Relaxed structures from a DFT study of Br on N's site in GaN (P63mc)

They can include metastable forms and reference structures, such as a clean host or a free molecule. Learned potentials proposed many of the starting structures, and made any amorphous part.

A periodic cell (BrGa36N35, charge +2), relaxed in r2SCAN:
72
Lattice="9.5516 0 0 4.7758 8.2719 0 0 0 10.3689" pbc="T T T"
Ga 4.78 4.599 0.008
Ga 9.557 7.357 -0.001
N 3.209 1.843 1.948
N 6.345 1.844 1.948
Br 9.557 1.842 1.869
N 7.943 4.614 1.945
N 11.161 4.614 1.948
N 6.375 7.328 1.945
N 12.73 7.329 1.947
N 4.777 4.595 1.958
N 9.553 7.352 1.957
Ga 4.777 0.921 2.588
Ga 3.195 3.682 2.605
Ga 6.358 3.682 2.605
Ga 4.776 6.42 2.605
Ga 7.959 6.433 2.587
Ga 11.147 6.433 2.588
Ga 1.925 0.725 2.758
Ga 7.63 0.728 2.76
Ga 9.551 4.062 2.759
N 4.783 0.92 4.536
N 3.191 3.682 4.544
N 6.371 3.683 4.545
N 4.782 6.435 4.545
N 7.968 6.44 4.535
N 11.148 6.441 4.536
N 1.62 0.909 4.613
N 7.945 0.911 4.613
N 9.557 3.708 4.614
Ga 9.558 1.843 5.193
Ga 3.226 1.866 5.215
Ga 6.339 1.867 5.216
Ga 4.78 4.599 5.198
Ga 7.926 4.62 5.217
Ga 11.189 4.62 5.216
Ga 6.37 7.314 5.217
Ga 12.746 7.315 5.216
Ga 9.558 7.357 5.196
N 3.208 1.851 7.14
N 6.345 1.853 7.14
N 4.776 4.594 7.146
N 7.936 4.61 7.141
N 11.168 4.609 7.141
N 6.369 7.324 7.141
N 12.738 7.325 7.141
N 9.553 7.353 7.144
N 9.553 1.839 7.168
Ga 1.649 0.886 7.696
Ga 7.905 0.887 7.697
Ga 9.552 3.743 7.696
Ga 4.777 0.915 7.794
Ga 3.193 3.681 7.795
Ga 6.359 3.682 7.796
Ga 4.777 6.422 7.795
Ga 7.966 6.437 7.794
Ga 11.141 6.437 7.795
N 1.638 0.898 9.657
N 4.783 0.92 9.742
N 7.93 0.902 9.659
N 3.187 3.678 9.747
N 6.375 3.679 9.747
N 9.557 3.729 9.657
N 4.782 6.439 9.746
N 7.968 6.439 9.74
N 11.148 6.44 9.742
Ga 9.56 1.845 9.765
Ga 7.963 4.601 10.35
Ga 6.374 7.354 10.349
Ga 3.192 1.841 10.351
Ga 6.372 1.841 10.351
Ga 11.15 4.602 10.351
Ga 12.741 7.356 10.351

A periodic cell (BrGa70N69, charge +2), relaxed in r2SCAN:
140
Lattice="9.5516 5.5146 -5.1844 3.1839 11.0292 5.1844 11.1435 -2.7573 5.1844" pbc="T T T"
Br 9.551 7.353 -3.3
N 7.924 4.54 -3.241
N 11.17 4.547 -3.239
Ga 6.324 3.607 -2.594
Ga 9.549 3.667 -2.578
Ga 7.58 6.216 -2.44
Ga 11.52 6.219 -2.435
N 1.637 0.894 -0.709
N 12.736 3.677 -0.653
N 6.361 3.671 -0.641
N 9.548 3.681 -0.637
N 15.913 3.672 -0.644
N 7.931 6.416 -0.595
N 11.176 6.417 -0.588
N 14.337 6.435 -0.637
N 9.554 9.226 -0.588
N 12.737 9.19 -0.627
N 11.151 11.954 -0.637
Ga 3.2 1.835 -0.015
Ga 6.372 1.831 0.001
Ga 9.544 1.834 -0.017
Ga 12.748 1.84 -0.018
Ga 4.771 4.592 0.005
Ga 7.954 4.559 0.04
Ga 11.145 4.557 0.037
Ga 14.324 4.595 -0.005
Ga 17.496 4.593 -0.022
Ga 6.333 7.365 0.04
Ga 9.553 7.353 -0.015
Ga 12.771 7.372 0.046
Ga 15.928 7.359 0.009
Ga 7.928 10.129 0.037
Ga 11.178 10.13 0.046
Ga 14.335 10.114 0.011
Ga 12.745 12.871 0.009
N 6.402 1.847 1.95
N 9.541 1.857 1.931
N 12.756 1.857 1.931
N 14.293 4.607 1.942
N 17.444 4.593 1.944
N 9.552 7.353 1.926
N 19.074 7.4 1.945
N 17.49 10.126 1.942
N 9.545 12.832 1.942
N 15.923 12.841 1.943
N 4.776 -0.92 1.95
N 3.249 1.839 1.95
N 15.913 1.835 1.955
N 4.772 4.593 1.955
N 7.95 4.595 1.969
N 11.13 4.59 1.967
N 1.625 4.652 1.95
N 6.363 7.345 1.969
N 12.739 7.359 1.976
N 15.925 7.354 1.96
N 7.948 10.101 1.967
N 11.151 10.11 1.976
N 14.323 10.108 1.961
N 12.739 12.872 1.96
Ga 11.147 0.99 2.507
Ga 4.857 0.916 2.596
Ga 7.976 0.918 2.586
Ga 14.322 0.916 2.587
Ga 3.196 3.683 2.615
Ga 6.363 3.677 2.603
Ga 9.537 3.683 2.602
Ga 12.722 3.686 2.596
Ga 15.837 3.673 2.591
Ga 4.774 6.429 2.604
Ga 7.965 6.436 2.587
Ga 11.139 6.435 2.585
Ga 14.329 6.437 2.593
Ga 17.502 6.437 2.606
Ga 6.367 9.175 2.602
Ga 9.55 9.187 2.585
Ga 12.742 9.195 2.613
Ga 15.914 9.196 2.596
Ga 19.067 9.254 2.582
Ga 7.961 11.932 2.596
Ga 11.147 11.949 2.593
Ga 14.329 11.941 2.596
Ga 17.514 11.95 2.584
Ga 15.956 14.643 2.582
Ga 20.697 6.867 2.75
N 9.508 -1.865 4.469
N 7.968 0.915 4.547
N 14.319 0.913 4.548
N 11.146 0.969 4.476
N 6.366 3.674 4.55
N 9.548 3.68 4.549
N 12.736 3.682 4.546
N 15.912 3.671 4.543
N 4.774 6.431 4.55
N 7.965 6.435 4.535
N 11.138 6.431 4.532
N 14.329 6.429 4.537
N 17.515 6.427 4.548
N 3.185 9.198 4.547
N 6.37 9.184 4.549
N 9.547 9.185 4.532
N 19.105 9.189 4.532
N 7.965 11.944 4.546
N 20.689 11.944 4.54
N 11.141 11.95 4.537
N 17.517 11.95 4.533
Ga 11.143 -0.92 4.592
N 12.738 9.191 4.564
N 15.92 9.193 4.555
N 14.331 11.946 4.555
Ga 9.547 1.851 5.167
Ga 12.741 1.853 5.17
Ga 7.953 4.604 5.177
Ga 11.14 4.602 5.179
Ga 14.325 4.602 5.186
Ga 6.372 7.342 5.177
Ga 12.731 7.339 5.16
Ga 15.912 7.348 5.168
Ga 9.553 7.353 5.178
Ga 4.785 10.098 5.167
Ga 7.964 10.103 5.179
Ga 11.13 10.113 5.16
Ga 14.328 10.11 5.193
Ga 17.519 10.119 5.166
Ga 20.694 10.107 5.179
Ga 19.1 12.865 5.182
Ga 22.278 12.855 5.163
N 11.143 4.596 7.135
N 14.352 4.621 7.134
N 12.732 7.326 7.111
N 15.93 7.334 7.115
N 9.551 7.352 7.13
N 11.118 10.12 7.111
N 17.538 10.119 7.116
N 14.329 10.111 7.186
Ga 12.673 9.155 7.682
Ga 15.982 9.159 7.691
Ga 12.773 3.748 7.781
Ga 11.135 6.434 7.772
Ga 14.334 6.449 7.77
Ga 9.547 9.184 7.772

A periodic cell (BrGa36N35, charge +2), relaxed in HSE06:
72
Lattice="9.5516 0 0 4.7758 8.2719 0 0 0 10.3689" pbc="T T T"
Ga 4.78 4.599 0.008
Ga 9.557 7.357 -0.001
N 3.209 1.843 1.948
N 6.345 1.844 1.948
Br 9.557 1.842 1.869
N 7.943 4.614 1.945
N 11.161 4.614 1.948
N 6.375 7.328 1.945
N 12.73 7.329 1.947
N 4.777 4.595 1.958
N 9.553 7.352 1.957
Ga 4.777 0.921 2.588
Ga 3.195 3.682 2.605
Ga 6.358 3.682 2.605
Ga 4.776 6.42 2.605
Ga 7.959 6.433 2.587
Ga 11.147 6.433 2.588
Ga 1.925 0.725 2.758
Ga 7.63 0.728 2.76
Ga 9.551 4.062 2.759
N 4.783 0.92 4.536
N 3.191 3.682 4.544
N 6.371 3.683 4.545
N 4.782 6.435 4.545
N 7.968 6.44 4.535
N 11.148 6.441 4.536
N 1.62 0.909 4.613
N 7.945 0.911 4.613
N 9.557 3.708 4.614
Ga 9.558 1.843 5.193
Ga 3.226 1.866 5.215
Ga 6.339 1.867 5.216
Ga 4.78 4.599 5.198
Ga 7.926 4.62 5.217
Ga 11.189 4.62 5.216
Ga 6.37 7.314 5.217
Ga 12.746 7.315 5.216
Ga 9.558 7.357 5.196
N 3.208 1.851 7.14
N 6.345 1.853 7.14
N 4.776 4.594 7.146
N 7.936 4.61 7.141
N 11.168 4.609 7.141
N 6.369 7.324 7.141
N 12.738 7.325 7.141
N 9.553 7.353 7.144
N 9.553 1.839 7.168
Ga 1.649 0.886 7.696
Ga 7.905 0.887 7.697
Ga 9.552 3.743 7.696
Ga 4.777 0.915 7.794
Ga 3.193 3.681 7.795
Ga 6.359 3.682 7.796
Ga 4.777 6.422 7.795
Ga 7.966 6.437 7.794
Ga 11.141 6.437 7.795
N 1.638 0.898 9.657
N 4.783 0.92 9.742
N 7.93 0.902 9.659
N 3.187 3.678 9.747
N 6.375 3.679 9.747
N 9.557 3.729 9.657
N 4.782 6.439 9.746
N 7.968 6.439 9.74
N 11.148 6.44 9.742
Ga 9.56 1.845 9.765
Ga 7.963 4.601 10.35
Ga 6.374 7.354 10.349
Ga 3.192 1.841 10.351
Ga 6.372 1.841 10.351
Ga 11.15 4.602 10.351
Ga 12.741 7.356 10.351

A periodic cell (BrGa36N35, charge +1, net moment 1 μB), relaxed in HSE06:
72
Lattice="9.5516 0 0 4.7758 8.2719 0 0 0 10.3689" pbc="T T T"
Ga 4.782 4.598 0.01
N 3.215 1.846 1.946
N 6.344 1.848 1.945
Br 9.557 1.843 1.88
N 7.941 4.617 1.944
N 11.168 4.618 1.944
N 6.376 7.325 1.943
N 12.735 7.325 1.942
N 9.556 7.354 1.947
N 4.778 4.595 1.959
Ga 4.78 0.918 2.59
Ga 3.197 3.682 2.603
Ga 6.36 3.683 2.603
Ga 4.779 6.42 2.604
Ga 7.965 6.437 2.59
Ga 11.148 6.437 2.589
Ga 1.945 0.714 2.764
Ga 7.612 0.715 2.764
Ga 9.554 4.087 2.764
N 4.781 0.921 4.54
N 3.192 3.681 4.545
N 6.371 3.681 4.545
N 4.782 6.433 4.547
N 7.965 6.439 4.542
N 11.15 6.438 4.54
N 1.619 0.908 4.617
N 7.946 0.909 4.615
N 9.557 3.705 4.616
Ga 9.558 1.841 5.2
Ga 3.223 1.864 5.215
Ga 6.342 1.863 5.213
Ga 4.782 4.598 5.194
Ga 7.929 4.617 5.215
Ga 11.187 4.617 5.215
Ga 6.369 7.316 5.218
Ga 12.746 7.316 5.216
Ga 9.559 7.356 5.189
N 3.21 1.852 7.14
N 6.348 1.852 7.139
N 4.779 4.595 7.142
N 7.939 4.61 7.14
N 11.171 4.609 7.141
N 6.371 7.326 7.143
N 12.74 7.327 7.142
N 9.555 7.354 7.138
N 9.555 1.84 7.185
Ga 1.653 0.886 7.699
Ga 7.906 0.887 7.699
Ga 9.555 3.745 7.698
Ga 4.779 0.915 7.788
Ga 3.196 3.681 7.792
Ga 6.361 3.682 7.792
Ga 4.779 6.421 7.792
Ga 7.969 6.437 7.789
Ga 11.142 6.437 7.789
N 1.639 0.899 9.661
N 4.784 0.921 9.734
N 7.929 0.901 9.661
N 3.189 3.679 9.742
N 6.374 3.679 9.741
N 9.557 3.729 9.66
N 4.783 6.437 9.74
N 7.968 6.438 9.734
N 11.149 6.439 9.734
Ga 9.56 1.844 9.758
Ga 7.963 4.602 10.349
Ga 11.153 4.603 10.35
Ga 6.376 7.352 10.349
Ga 12.741 7.353 10.348
Ga 3.196 1.841 10.351
Ga 6.371 1.842 10.351
Ga 9.559 7.357 10.361

A periodic cell (BrGa36N35, charge +2), relaxed in DD-RSH-CAM:
72
Lattice="9.5516 0 0 4.7758 8.2719 0 0 0 10.3689" pbc="T T T"
Ga 4.781 4.599 0.01
N 3.206 1.84 1.95
Br 9.556 1.841 1.857
N 7.945 4.611 1.947
N 11.158 4.612 1.948
N 6.375 7.331 1.947
N 12.731 7.332 1.949
N 6.348 1.842 1.95
N 4.775 4.594 1.961
N 9.552 7.352 1.958
Ga 4.777 0.925 2.584
Ga 3.193 3.681 2.607
Ga 6.357 3.683 2.607
Ga 4.777 6.421 2.608
Ga 7.956 6.431 2.584
Ga 11.15 6.431 2.583
Ga 1.923 0.726 2.762
Ga 7.632 0.729 2.763
Ga 9.551 4.061 2.761
N 4.783 0.922 4.534
N 3.192 3.682 4.549
N 6.372 3.682 4.549
N 4.782 6.435 4.55
N 7.969 6.44 4.534
N 11.149 6.44 4.534
N 1.621 0.909 4.617
N 7.944 0.91 4.616
N 9.557 3.709 4.616
Ga 9.558 1.843 5.2
Ga 3.225 1.866 5.218
Ga 6.339 1.867 5.218
Ga 4.781 4.599 5.198
Ga 7.927 4.62 5.218
Ga 11.187 4.62 5.217
Ga 6.371 7.313 5.218
Ga 12.744 7.314 5.219
Ga 9.559 7.358 5.192
N 3.21 1.851 7.142
N 6.344 1.852 7.143
N 4.776 4.595 7.148
N 7.935 4.611 7.142
N 11.169 4.611 7.141
N 6.369 7.323 7.142
N 12.736 7.324 7.143
N 9.553 7.353 7.139
N 9.553 1.838 7.179
Ga 1.653 0.884 7.694
Ga 7.902 0.885 7.695
Ga 9.552 3.747 7.692
Ga 4.777 0.912 7.79
Ga 3.194 3.682 7.793
Ga 6.359 3.682 7.793
Ga 4.777 6.423 7.794
Ga 7.968 6.439 7.79
Ga 11.138 6.438 7.79
N 1.636 0.901 9.656
N 4.783 0.921 9.74
N 7.93 0.903 9.658
N 3.188 3.679 9.748
N 6.375 3.68 9.746
N 9.557 3.726 9.654
N 4.782 6.439 9.747
N 7.968 6.44 9.738
N 11.148 6.44 9.739
Ga 9.559 1.843 9.764
Ga 3.193 1.841 10.349
Ga 6.37 1.843 10.35
Ga 7.963 4.603 10.347
Ga 11.15 4.603 10.348
Ga 6.374 7.354 10.347
Ga 12.74 7.354 10.349
Ga 9.558 7.357 10.364

A periodic cell (BrGa36N35, charge +1, net moment 1 μB), relaxed in DD-RSH-CAM:
72
Lattice="9.5516 0 0 4.7758 8.2719 0 0 0 10.3689" pbc="T T T"
Ga 4.782 4.598 0.009
N 3.214 1.845 1.947
N 6.345 1.847 1.946
Br 9.557 1.842 1.878
N 7.943 4.617 1.945
N 11.166 4.617 1.945
N 6.376 7.326 1.944
N 12.735 7.326 1.943
N 9.556 7.354 1.949
N 4.778 4.595 1.96
Ga 4.78 0.92 2.588
Ga 3.197 3.682 2.602
Ga 6.36 3.683 2.602
Ga 4.778 6.421 2.603
Ga 7.963 6.436 2.588
Ga 11.149 6.436 2.588
Ga 1.943 0.716 2.765
Ga 7.614 0.717 2.765
Ga 9.554 4.085 2.765
N 4.781 0.921 4.539
N 3.192 3.681 4.545
N 6.371 3.681 4.545
N 4.782 6.434 4.547
N 7.965 6.439 4.541
N 11.15 6.438 4.539
N 1.619 0.908 4.619
N 7.946 0.909 4.617
N 9.557 3.706 4.618
Ga 9.558 1.841 5.202
Ga 3.223 1.864 5.215
Ga 6.341 1.864 5.214
Ga 4.782 4.598 5.194
Ga 7.928 4.617 5.216
Ga 11.188 4.617 5.215
Ga 6.369 7.315 5.218
Ga 12.746 7.315 5.216
Ga 9.559 7.356 5.189
N 3.21 1.852 7.14
N 6.348 1.852 7.139
N 4.779 4.595 7.143
N 7.939 4.611 7.141
N 11.171 4.61 7.141
N 6.371 7.325 7.143
N 12.739 7.326 7.142
N 9.555 7.354 7.14
N 9.555 1.84 7.189
Ga 1.654 0.886 7.698
Ga 7.905 0.886 7.698
Ga 9.555 3.746 7.697
Ga 4.779 0.915 7.789
Ga 3.197 3.681 7.792
Ga 6.361 3.682 7.791
Ga 4.779 6.421 7.792
Ga 7.968 6.437 7.789
Ga 11.142 6.437 7.789
N 1.638 0.899 9.659
N 4.784 0.921 9.736
N 7.929 0.901 9.659
N 3.189 3.679 9.743
N 6.375 3.679 9.742
N 9.558 3.728 9.658
N 4.783 6.438 9.741
N 7.969 6.438 9.735
N 11.149 6.439 9.735
Ga 9.56 1.844 9.752
Ga 3.195 1.841 10.35
Ga 6.372 1.842 10.35
Ga 7.963 4.601 10.348
Ga 11.152 4.603 10.349
Ga 6.377 7.353 10.348
Ga 12.741 7.354 10.348
Ga 9.558 7.357 10.361
